Relaxed structures: GaAl5P3As3

One point defect at a time was put into GaAl5P3As3: Ga-on-Al antisite (site 2 of 5); As vacancy (site 1 of 3); Ga-on-As antisite (site 3 of 3). The perfect cell has 24 atoms. Its lattice was held, and the atoms relaxed.

A neutral Ga-on-Al antisite (site 2 of 5) in GaAl5P3As3 (Pm), 24-atom cell, relaxed in r2SCAN (VASP):
24
Lattice="-6.8219 -3.9392 0.0024 6.8219 -3.9392 -0.0024 -0.0033 -3.9392 9.6461" pbc="T T T"
Al 3.366 -5.909 0.045
Al -6.777 -3.941 0.02
Al 0.045 -3.937 0.018
Al 3.364 -1.97 0.047
As -1.138 -5.909 0.83
P -4.547 -3.938 0.832
P 2.275 -3.94 0.829
As -1.14 -1.97 0.833
Ga 2.272 -7.877 3.213
Ga 2.272 -3.941 3.213
Al -1.141 -5.909 3.275
Al 5.683 -5.909 3.273
P -2.283 -7.879 4.018
P -5.678 -5.909 3.989
P 1.142 -5.909 3.988
P -2.283 -3.939 4.018
Al -2.286 -7.876 6.387
Al -5.676 -5.909 6.352
Ga 1.146 -5.909 6.351
Al -2.286 -3.942 6.387
As 0.006 -7.882 7.208
As -3.422 -5.909 7.244
As 3.405 -5.909 7.243
As 0.006 -3.936 7.208

A neutral Ga-on-Al antisite (site 2 of 5) in GaAl5P3As3 (Pm), 24-atom cell, relaxed in PBEsol (VASP):
24
Lattice="-6.8177 -3.9413 -0.0023 6.8177 -3.9413 0.0023 0.0033 -3.9413 9.648" pbc="T T T"
Al -6.768 -3.943 0.015
Al 0.049 -3.939 0.017
Al 3.362 -5.912 0.052
Al 3.36 -1.971 0.053
As -1.136 -5.912 0.83
P -4.542 -3.94 0.837
P 2.276 -3.943 0.839
As -1.137 -1.971 0.835
Ga 2.271 -7.88 3.216
Ga 2.271 -3.944 3.216
Al -1.138 -5.912 3.279
Al 5.681 -5.912 3.283
P -2.286 -7.883 4.014
P -5.666 -5.912 3.979
P 1.148 -5.912 3.989
P -2.286 -3.941 4.014
Al -5.667 -5.912 6.342
Ga 1.15 -5.912 6.347
Al -2.281 -7.881 6.384
Al -2.281 -3.943 6.384
As 0.013 -7.883 7.205
As -3.416 -5.912 7.246
As 3.403 -5.912 7.248
As 0.013 -3.941 7.205

A neutral As vacancy (site 1 of 3) in GaAl5P3As3 (Pm), 24-atom cell, spin-polarized, relaxed in r2SCAN (VASP):
23
Lattice="-6.8219 -3.9392 0.0024 6.8219 -3.9392 -0.0024 -0.0033 -3.9392 9.6461" pbc="T T T"
Al 0.042 -3.939 0.03
Al -3.43 -5.907 0.064
Al 3.392 -5.911 0.062
As -1.085 -5.968 0.765
P -4.551 -3.939 0.819
P 2.281 -3.939 0.84
As -1.085 -1.91 0.765
Al -1.129 -5.932 3.239
Al 5.693 -5.886 3.237
Ga 2.257 -3.939 3.226
Ga 2.23 -7.878 3.267
P -2.288 -7.878 4.017
P -2.273 -3.939 3.979
P -5.708 -5.941 4.074
P 1.113 -5.876 4.072
Al -2.282 -7.878 6.394
Al -2.265 -3.939 6.364
Al -5.757 -6.032 6.474
Al 1.065 -5.786 6.472
As 0.003 -7.878 7.226
As 3.392 -5.906 7.248
As -3.43 -5.912 7.25
Al 0.13 -3.939 9.377

A neutral As vacancy (site 1 of 3) in GaAl5P3As3 (Pm), 24-atom cell, spin-polarized, relaxed in PBEsol (VASP) (doubtful):
23
Lattice="-6.8177 -3.9413 -0.0023 6.8177 -3.9413 0.0023 0.0033 -3.9413 9.648" pbc="T T T"
Al 0.04 -3.941 0.043
Al -3.423 -5.911 0.075
Al 3.395 -5.913 0.077
As -1.068 -5.994 0.754
P -4.552 -3.941 0.818
As -1.068 -1.888 0.754
P 2.281 -3.941 0.856
Al -1.119 -5.943 3.235
Al 5.699 -5.881 3.238
Ga 2.255 -3.941 3.234
Ga 2.221 -7.883 3.276
P -2.29 -7.883 4.018
P -2.272 -3.941 3.954
P -5.698 -5.945 4.082
P 1.12 -5.879 4.085
Al -2.27 -3.941 6.336
Al -2.278 -7.883 6.397
Al -5.771 -6.047 6.487
Al 1.046 -5.777 6.49
As 0.01 -7.883 7.236
As -3.429 -5.909 7.255
As 3.388 -5.915 7.257
Al 0.169 -3.941 9.312

A neutral Ga-on-As antisite (site 3 of 3) in GaAl5P3As3 (Pm), 24-atom cell, relaxed in r2SCAN (VASP):
24
Lattice="-6.8219 -3.9392 0.0024 6.8219 -3.9392 -0.0024 -0.0033 -3.9392 9.6461" pbc="T T T"
Al -3.427 -5.909 0.039
Al 3.307 -5.909 0.06
As -1.111 -5.909 0.825
P -4.53 -3.961 0.847
P 2.292 -3.918 0.844
Ga -1.104 -1.97 0.925
Ga 2.255 -7.889 3.223
Ga 2.255 -3.928 3.223
Al -1.148 -5.909 3.282
Al 5.599 -5.909 3.35
P -5.703 -5.909 3.967
P 1.14 -5.909 3.973
P -2.319 -7.846 4.061
P -2.319 -3.971 4.061
Al -5.65 -5.909 6.302
Al 1.158 -5.909 6.331
Al -2.292 -7.865 6.411
Al -2.292 -3.953 6.411
As 0.028 -7.894 7.149
As 0.028 -3.924 7.149
As 3.406 -5.909 7.242
As -3.424 -5.909 7.287
Al -6.737 -7.881 9.578
Al 0.085 -7.876 9.576

A neutral Ga-on-As antisite (site 3 of 3) in GaAl5P3As3 (Pm), 24-atom cell, relaxed in PBEsol (VASP):
24
Lattice="-6.8177 -3.9413 -0.0023 6.8177 -3.9413 0.0023 0.0033 -3.9413 9.648" pbc="T T T"
Al -3.426 -5.912 0.04
Al 3.313 -5.912 0.077
As -1.106 -5.912 0.824
P -4.527 -3.964 0.85
P 2.291 -3.919 0.853
Ga -1.102 -1.971 0.93
Ga 2.254 -7.894 3.222
Ga 2.254 -3.93 3.222
Al -1.145 -5.912 3.284
Al 5.598 -5.912 3.365
P -5.695 -5.912 3.952
P 1.147 -5.912 3.965
P -2.322 -7.849 4.057
P -2.322 -3.975 4.057
Al -5.634 -5.912 6.29
Al 1.162 -5.912 6.324
Al -2.289 -7.867 6.41
Al -2.289 -3.957 6.41
As 0.034 -7.9 7.145
As 0.034 -3.924 7.145
As 3.407 -5.912 7.248
As -3.418 -5.912 7.298
Al -6.726 -7.891 9.575
Al 0.092 -7.874 9.578
